Relaxed structures: Pd7Cu5

Films of Pd7Cu5 with (100) faces were cut to different thicknesses. Each has the bulk's composition, and bare surfaces. Indices refer to the conventional cell of the ordered crystal (C2/m). On the hexagonal axes of the simpler crystal in which Cu and Pd aren't told apart, (100) is of the type {10-10}. The in-plane lattice was held at the bulk's, and all atoms relaxed.

Pd7Cu5 (C2/m), relaxed in PBEsol:
{"group": "C2/m", "cell": {"a": 7.203, "b": 4.282, "c": 10.389, "beta": 92.33}, "sites": [["Cu", "2c", 0, 0, 0.5], ["Cu", "4i", 0.0035, 0, 0.2528], ["Cu", "4i", 0.1672, 0.5, 0.0772], ["Pd", "2a", 0, 0, 0], ["Pd", "4i", 0.165, 0.5, 0.8345], ["Pd", "4i", 0.1661, 0.5, 0.5745], ["Pd", "4i", 0.1703, 0.5, 0.318]]}

The (100) surface of Pd7Cu5 (C2/m), 3.6 Å film, relaxed in r2SCAN:
12
Lattice="10.4589 0 0 0 4.2921 0 0 0 15.4533" pbc="T T F"
Pd 3.506 0 6.524
Cu 0.954 0 6.597
Pd 6.21 0 6.572
Pd 8.89 0 6.609
Pd 0.143 2.146 7.727
Cu 5.372 2.146 7.727
Cu 7.915 2.146 7.677
Cu 2.83 2.146 7.777
Pd 1.855 0 8.844
Pd 4.534 0 8.882
Pd 7.239 0 8.929
Cu 9.79 0 8.856

The (100) surface of Pd7Cu5 (C2/m), 3.6 Å film, relaxed in PBEsol:
12
Lattice="10.3889 0 0 0 4.2817 0 0 0 15.4533" pbc="T T F"
Pd 3.485 0 6.525
Cu 0.935 0 6.578
Pd 6.166 0 6.592
Pd 8.819 0 6.645
Pd 0.142 2.141 7.727
Cu 5.336 2.141 7.727
Cu 7.861 2.141 7.684
Cu 2.811 2.141 7.769
Pd 1.853 0 8.808
Pd 4.506 0 8.862
Pd 7.187 0 8.928
Cu 9.737 0 8.875

The (100) surface of Pd7Cu5 (C2/m), 7.2 Å film, relaxed in r2SCAN (doubtful: the cells may differ in a second way, such as a distortion that only some of them made, so their differences needn't come from the stated change):
24
Lattice="10.4589 0 0 0 4.2921 0 0 0 19.0539" pbc="T T F"
Pd 3.46 0 6.728
Cu 0.915 0 6.845
Pd 6.141 0 6.761
Pd 8.805 0 6.797
Cu 2.276 2.146 7.529
Cu 4.843 2.146 7.536
Cu 7.455 2.146 7.58
Pd 10.198 2.146 7.551
Pd 2.059 0 9.08
Pd 4.774 0 9.105
Pd 7.457 0 9.143
Cu 10.011 0 9.126
Cu 0.876 2.146 9.928
Pd 3.431 2.146 9.911
Pd 6.113 2.146 9.949
Pd 8.829 2.146 9.974
Pd 0.689 0 11.503
Cu 3.433 0 11.474
Cu 6.045 0 11.518
Cu 8.611 0 11.525
Cu 9.972 2.146 12.208
Pd 2.083 2.146 12.257
Pd 4.746 2.146 12.293
Pd 7.428 2.146 12.326

The (100) surface of Pd7Cu5 (C2/m), 7.2 Å film, relaxed in PBEsol (doubtful: the cells may differ in a second way, such as a distortion that only some of them made, so their differences needn't come from the stated change):
24
Lattice="10.3889 0 0 0 4.2817 0 0 0 19.0539" pbc="T T F"
Pd 3.43 0 6.776
Pd 6.086 0 6.798
Pd 8.725 0 6.832
Cu 0.893 0 6.876
Cu 2.231 2.141 7.549
Cu 4.791 2.141 7.549
Cu 7.384 2.141 7.585
Pd 10.093 2.141 7.552
Pd 2.055 0 9.101
Pd 4.744 0 9.123
Cu 9.951 0 9.139
Pd 7.404 0 9.156
Cu 0.864 2.141 9.915
Pd 3.411 2.141 9.898
Pd 6.071 2.141 9.931
Pd 8.759 2.141 9.953
Pd 0.721 0 11.502
Cu 3.431 0 11.469
Cu 6.023 0 11.505
Cu 8.584 0 11.505
Pd 2.09 2.141 12.222
Cu 9.922 2.141 12.178
Pd 4.729 2.141 12.256
Pd 7.385 2.141 12.278

The (100) surface of Pd7Cu5 (C2/m), 10.8 Å film, relaxed in r2SCAN:
36
Lattice="10.4589 0 0 0 4.2921 0 0 0 22.6545" pbc="T T F"
Pd 3.506 0 6.593
Pd 6.196 0 6.625
Cu 0.964 0 6.685
Pd 8.877 0 6.655
Cu 5.023 2.146 7.53
Cu 2.464 2.146 7.562
Cu 7.631 2.146 7.563
Pd 10.344 2.146 7.601
Pd 4.707 0 8.948
Pd 1.979 0 8.957
Pd 7.398 0 8.982
Cu 9.909 0 8.965
Cu 1 2.146 10.041
Pd 3.529 2.146 10.041
Pd 6.217 2.146 10.084
Pd 8.94 2.146 10.147
Pd 0.286 0 11.327
Cu 2.938 0 11.29
Cu 5.515 0 11.327
Cu 8.093 0 11.365
Pd 2.09 2.146 12.508
Pd 4.813 2.146 12.57
Pd 7.501 2.146 12.614
Cu 10.03 2.146 12.614
Cu 1.121 0 13.689
Pd 3.633 0 13.673
Pd 6.323 0 13.706
Pd 9.052 0 13.697
Pd 0.687 2.146 15.054
Cu 3.4 2.146 15.091
Cu 6.007 2.146 15.125
Cu 8.566 2.146 15.092
Pd 2.154 0 15.999
Pd 4.835 0 16.03
Cu 10.066 0 15.969
Pd 7.524 0 16.061

The (100) surface of Pd7Cu5 (C2/m), 10.8 Å film, relaxed in PBEsol:
36
Lattice="10.3889 0 0 0 4.2817 0 0 0 22.6545" pbc="T T F"
Cu 0.909 0 6.734
Pd 3.447 0 6.653
Pd 6.111 0 6.68
Pd 8.761 0 6.704
Cu 2.369 2.141 7.584
Cu 4.918 2.141 7.556
Cu 7.508 2.141 7.593
Pd 10.191 2.141 7.619
Pd 1.961 0 8.983
Pd 4.664 0 8.977
Pd 7.33 0 9.011
Cu 9.832 0 8.988
Cu 0.974 2.141 10.039
Pd 3.495 2.141 10.04
Pd 6.161 2.141 10.093
Pd 8.858 2.141 10.158
Pd 0.284 0 11.327
Cu 2.922 0 11.286
Cu 5.478 0 11.327
Cu 8.034 0 11.369
Pd 2.098 2.141 12.497
Pd 4.795 2.141 12.562
Pd 7.461 2.141 12.615
Cu 9.982 2.141 12.615
Pd 3.626 0 13.644
Cu 1.124 0 13.666
Pd 6.292 0 13.677
Pd 8.996 0 13.672
Pd 0.766 2.141 15.036
Cu 3.448 2.141 15.062
Cu 6.039 2.141 15.098
Cu 8.588 2.141 15.071
Cu 10.047 0 15.92
Pd 2.195 0 15.951
Pd 4.845 0 15.974
Pd 7.509 0 16.002
